Relaxed structures: NbW2Mo2

Films of NbW2Mo2 with (100) faces were cut to different thicknesses. Each has the bulk's composition, and bare surfaces. Indices refer to the conventional cell of the ordered crystal (C2/m). The in-plane lattice was held at the bulk's, and all atoms relaxed.

The (100) surface of NbW2Mo2 (C2/m), 6.5 Å film, relaxed in PBE (VASP):
5
Lattice="4.5155 0 0 0 2.7672 0 0 0 18.2545" pbc="T T F"
W 0 2.746 6.659
Mo 2.258 0.864 7.766
Nb 0 1.834 9.127
Mo 2.258 0.038 10.489
W 0 0.923 11.595

The (100) surface of NbW2Mo2 (C2/m), 13.1 Å film, relaxed in PBE (VASP):
10
Lattice="4.5155 0 0 0 2.7672 0 0 0 24.7932" pbc="T T F"
W 0 2.729 6.68
Mo 2.258 0.907 7.768
Nb 0 1.854 9.129
Mo 2.258 2.756 10.463
W 0 0.899 11.762
W 2.258 1.836 13.031
Mo 0 2.747 14.33
Nb 2.258 0.881 15.665
Mo 0 1.829 17.025
W 2.258 0.007 18.113

The (100) surface of NbW2Mo2 (C2/m), 19.6 Å film, relaxed in PBE (VASP):
15
Lattice="4.5155 0 0 0 2.7672 0 0 0 31.3318" pbc="T T F"
W 0 2.736 6.682
Mo 2.258 0.91 7.769
Nb 0 1.864 9.13
Mo 2.258 2.765 10.464
W 0 0.9 11.766
W 2.258 1.847 13.04
Mo 0 2.758 14.333
Nb 2.258 0.901 15.666
Mo 0 1.812 16.999
W 2.258 2.723 18.292
W 0 0.903 19.566
Mo 2.258 1.805 20.868
Nb 0 2.706 22.202
Mo 2.258 0.893 23.562
W 0 1.834 24.649
